Computed properties of Ge5S3Se7 (Cm)

This crystal was modelled from Sn5S3Se7 (Cm; itself made from SnSe2 by substitution) by replacing Sn by Ge.

Method
PBE+D3(BJ): plane-wave DFT (GPAW), gave the structure

Computing times, on virtual CPUs of a shared server
Method | k-points | One run
PBE+D3(BJ) (GPAW) | 9×4×9 | 6.4 min on 8 CPUs
One run is the wall time to compute the 15-atom cell from scratch, at fixed geometry with those k-points, plus any analysis of its bands, orbitals and charges, which differs between methods.

The density of states is a broadened average over interpolated bands, and can be 20% or more from the value at the Fermi level itself. The formation energy's elemental references include the S8 molecule.

Structure
The crystal is monoclinic (Cm). Its primitive cell in POSCAR format:
Ge5S3Se7
1.0
3.5349 0 0
0 2.1788 8.249
-1.7675 -10.943 0.2953
S Se Ge
3 7 5
Direct
0.0193 0.7279 0.0386
0.8194 0.1282 0.6387
0.7801 0.6708 0.5602
0.6143 0.5126 0.2285
0.5845 0.0849 0.169
0.9836 0.2861 0.9672
0.4138 0.9103 0.8276
0.3848 0.4901 0.7695
0.2162 0.3102 0.4324
0.1858 0.8838 0.3716
0.9991 0.9963 0.9981
0.398 0.1993 0.7959
0.8008 0.4015 0.6017
0.2016 0.5998 0.4033
0.5988 0.7983 0.1976

Properties
Formation energy (eV/atom): PBE+D3(BJ) gives −0.219
Volume per atom (Å³): PBE+D3(BJ) gives 21.42
Density of states within 0.4 eV of E_F (states/eV per atom): PBE+D3(BJ) gives 0.23

It has no band gap in PBE+D3(BJ), and the states at the Fermi level are mainly Se p.